Relaxed structures: ZrInSeS

In ZrInSeS, every Zr atom was replaced by Ti or Hf. Each began in the structure of ZrInSeS, and the atoms and the lattice relaxed within its symmetry.

ZrInSeS (R3m), relaxed in r2SCAN (our DFT code):
{"group": "R3m", "cell": {"a": 3.656, "c": 25.638}, "sites": [["In", "3a", 0, 0, 0.9996], ["S", "3a", 0, 0, 0.2332], ["Se", "3a", 0, 0, 0.4429], ["Zr", "3a", 0, 0, 0.8415]]}

ZrInSeS (R3m), relaxed in r2SCAN+SOC (our DFT code):
{"group": "R3m", "cell": {"a": 3.656, "c": 25.65}, "sites": [["In", "3a", 0, 0, 0.0004], ["S", "3a", 0, 0, 0.7669], ["Se", "3a", 0, 0, 0.5571], ["Zr", "3a", 0, 0, 0.1585]]}

ZrInSeS (R3m), relaxed in r2SCAN-L (VASP):
{"group": "R3m", "cell": {"a": 3.66, "c": 25.76}, "sites": [["In", "3a", 0, 0, 0.0003], ["S", "3a", 0, 0, 0.7672], ["Se", "3a", 0, 0, 0.5569], ["Zr", "3a", 0, 0, 0.1585]]}

TiInSeS (R3m), relaxed in r2SCAN (our DFT code):
{"group": "R3m", "cell": {"a": 3.472, "c": 25.492}, "sites": [["In", "3a", 0, 0, 0.0013], ["S", "3a", 0, 0, 0.77], ["Se", "3a", 0, 0, 0.5535], ["Ti", "3a", 0, 0, 0.1581]]}

TiInSeS (R3m), relaxed in PBEsol (our DFT code):
{"group": "R3m", "cell": {"a": 3.419, "c": 24.389}, "sites": [["In", "3a", 0, 0, 0.001], ["S", "3a", 0, 0, 0.7669], ["Se", "3a", 0, 0, 0.5569], ["Ti", "3a", 0, 0, 0.1581]]}

TiInSeS (R3m), relaxed in r2SCAN+SOC (our DFT code):
{"group": "R3m", "cell": {"a": 3.472, "c": 25.502}, "sites": [["In", "3a", 0, 0, 0.0012], ["S", "3a", 0, 0, 0.77], ["Se", "3a", 0, 0, 0.5535], ["Ti", "3a", 0, 0, 0.1581]]}

TiInSeS (R3m), relaxed in r2SCAN-L (VASP):
{"group": "R3m", "cell": {"a": 3.478, "c": 25.484}, "sites": [["In", "3a", 0, 0, 0.9989], ["S", "3a", 0, 0, 0.2299], ["Se", "3a", 0, 0, 0.4464], ["Ti", "3a", 0, 0, 0.8419]]}

HfInSeS (R3m), unstable to distortion according to a learned potential, relaxed in r2SCAN (our DFT code):
{"group": "R3m", "cell": {"a": 3.618, "c": 26.507}, "sites": [["Hf", "3a", 0, 0, 0.1588], ["In", "3a", 0, 0, 0.9995], ["S", "3a", 0, 0, 0.7702], ["Se", "3a", 0, 0, 0.5544]]}

HfInSeS (R3m), unstable to distortion according to a learned potential, relaxed in PBEsol (our DFT code):
{"group": "R3m", "cell": {"a": 3.558, "c": 25.077}, "sites": [["Hf", "3a", 0, 0, 0.1585], ["In", "3a", 0, 0, 0.9999], ["S", "3a", 0, 0, 0.7657], ["Se", "3a", 0, 0, 0.5588]]}

HfInSeS (R3m), unstable to distortion according to a learned potential, relaxed in r2SCAN+SOC (our DFT code):
{"group": "R3m", "cell": {"a": 3.616, "c": 26.524}, "sites": [["Hf", "3a", 0, 0, 0.1588], ["In", "3a", 0, 0, 0.9995], ["S", "3a", 0, 0, 0.7703], ["Se", "3a", 0, 0, 0.5544]]}

HfInSeS (R3m), unstable to distortion according to a learned potential, relaxed in r2SCAN-L (VASP):
{"group": "R3m", "cell": {"a": 3.617, "c": 26.497}, "sites": [["Hf", "3a", 0, 0, 0.8414], ["In", "3a", 0, 0, 0.0003], ["S", "3a", 0, 0, 0.2298], ["Se", "3a", 0, 0, 0.4457]]}

TiInSeS (R3m), held on the lattice of ZrInSeS, relaxed in r2SCAN (our DFT code):
{"group": "R3m", "cell": {"a": 3.656, "c": 25.638}, "sites": [["In", "3a", 0, 0, 0.9964], ["S", "3a", 0, 0, 0.2283], ["Se", "3a", 0, 0, 0.4499], ["Ti", "3a", 0, 0, 0.8425]]}

TiInSeS (R3m), held on the lattice of ZrInSeS, relaxed in r2SCAN+SOC (our DFT code):
{"group": "R3m", "cell": {"a": 3.656, "c": 25.643}, "sites": [["In", "3a", 0, 0, 0.0037], ["S", "3a", 0, 0, 0.7717], ["Se", "3a", 0, 0, 0.5501], ["Ti", "3a", 0, 0, 0.1574]]}

TiInSeS (R3m), held on the lattice of ZrInSeS, relaxed in r2SCAN-L (VASP):
{"group": "R3m", "cell": {"a": 3.66, "c": 25.76}, "sites": [["In", "3a", 0, 0, 0.9964], ["S", "3a", 0, 0, 0.2279], ["Se", "3a", 0, 0, 0.4501], ["Ti", "3a", 0, 0, 0.8427]]}
